Relaxed structures: CuAl2O4

One point defect at a time was put into CuAl2O4: O vacancy; Cu-on-Al antisite; Cu vacancy. The perfect cell has 28 atoms. Its lattice was held, and the atoms relaxed.

A neutral O vacancy in CuAl2O4 (Fd-3m), 28-atom cell, spin-polarized, relaxed in r2SCAN (VASP):
27
Lattice="-2.8537 2.8537 4.0357 2.8537 -2.8537 4.0357 5.7074 5.7074 0" pbc="T T T"
Cu 2.854 3.013 0.112
O 1.235 0.03 0.894
O 4.449 5.693 0.88
Al -0.013 1.44 1.028
O 1.222 2.902 1.188
Cu 2.873 5.688 1.99
O 0.012 1.65 2.929
O 5.779 4.133 2.872
Al 4.433 2.975 3.005
O -0.056 4.201 3.01
Al -1.462 2.862 3.057
Al 1.277 3.001 3.062
O 2.857 3.945 3.084
O 2.859 7.286 3.131
O 2.854 -1.59 3.184
Cu 0.037 0.034 4.034
O 4.074 2.728 4.805
O 1.631 2.777 4.846
Al 2.871 4.254 5.014
Al 2.878 7.129 5.018
O 4.114 5.664 5.131
O 1.613 0.048 5.194
O 1.607 5.649 5.177
Al 2.827 1.45 5.255
Cu -0.027 2.634 5.917
O 2.821 4.436 6.894
Al 4.309 5.698 7.042

A neutral O vacancy in CuAl2O4 (Fd-3m), 28-atom cell, spin-polarized, relaxed in PBEsol (Quantum ESPRESSO):
27
Lattice="-2.8591 2.8591 4.0433 2.8591 -2.8591 4.0433 5.7182 5.7182 0" pbc="T T T"
Cu 2.837 2.993 0.11
O 1.246 0.029 0.897
O 4.461 5.706 0.881
Al -0.017 1.439 1.03
O 1.221 2.902 1.189
Cu 2.869 5.683 1.99
O 0.017 1.642 2.937
O 5.795 4.158 2.886
Al 4.443 2.986 3.013
O -0.065 4.207 3.02
Al -1.466 2.857 3.056
Al 1.284 3.004 3.068
O 2.863 3.97 3.093
O 2.865 7.291 3.129
O 2.862 -1.588 3.183
Cu 0.025 0.032 4.049
O 4.088 2.744 4.826
O 1.629 2.794 4.867
Al 2.879 4.274 5.029
Al 2.879 7.144 5.024
O 4.128 5.682 5.142
O 1.612 0.047 5.192
O 1.612 5.679 5.18
Al 2.833 1.454 5.26
Cu -0.022 2.615 5.908
O 2.842 4.45 6.919
Al 4.318 5.705 7.059

A neutral Cu-on-Al antisite in CuAl2O4 (Fd-3m), 28-atom cell, spin-polarized, relaxed in r2SCAN (VASP):
{"group": "P2/m", "cell": {"a": 5.707, "b": 5.707, "c": 8.071, "beta": 90.0}, "sites": [["Al", "1b", 0, 0.5, 0], ["Al", "1c", 0, 0, 0.5], ["Al", "1g", 0.5, 0, 0.5], ["Al", "4o", 0.2481, 0.2495, 0.2516], ["Cu", "1e", 0.5, 0.5, 0], ["Cu", "2m", 0.2483, 0, 0.8734], ["Cu", "2n", 0.2474, 0.5, 0.6254], ["O", "2m", 0.0241, 0, 0.2637], ["O", "2m", 0.4685, 0, 0.2654], ["O", "2n", 0.0223, 0.5, 0.2395], ["O", "2n", 0.4621, 0.5, 0.2451], ["O", "4o", 0.236, 0.2719, 0.018], ["O", "4o", 0.2471, 0.2191, 0.4864]]}

A neutral Cu-on-Al antisite in CuAl2O4 (Fd-3m), 28-atom cell, spin-polarized, relaxed in PBEsol (Quantum ESPRESSO) (doubtful):
{"group": "P2/m", "cell": {"a": 5.718, "b": 5.718, "c": 8.087, "beta": 90.0}, "sites": [["Al", "1b", 0, 0.5, 0], ["Al", "1c", 0, 0, 0.5], ["Al", "1g", 0.5, 0, 0.5], ["Al", "4o", 0.2473, 0.249, 0.2518], ["Cu", "1e", 0.5, 0.5, 0], ["Cu", "2m", 0.2559, 0, 0.8758], ["Cu", "2n", 0.2519, 0.5, 0.6276], ["O", "2m", 0.0257, 0, 0.2644], ["O", "2m", 0.4697, 0, 0.2659], ["O", "2n", 0.0284, 0.5, 0.2363], ["O", "2n", 0.4687, 0.5, 0.2424], ["O", "4o", 0.242, 0.2716, 0.0156], ["O", "4o", 0.2495, 0.2221, 0.4869]]}

A neutral Cu vacancy in CuAl2O4 (Fd-3m), 28-atom cell, spin-polarized, relaxed in PBEsol (Quantum ESPRESSO):
{"group": "P-4m2", "cell": {"a": 5.718, "c": 8.087}, "sites": [["Al", "4j", 0, 0.2566, 0.1235], ["Al", "4k", 0.2515, 0.5, 0.3719], ["Cu", "1d", 0, 0, 0.5], ["Cu", "2g", 0, 0.5, 0.7532], ["O", "4j", 0, 0.2197, 0.8867], ["O", "4j", 0, 0.2759, 0.3687], ["O", "4k", 0.2154, 0.5, 0.1457], ["O", "4k", 0.2761, 0.5, 0.6101]]}
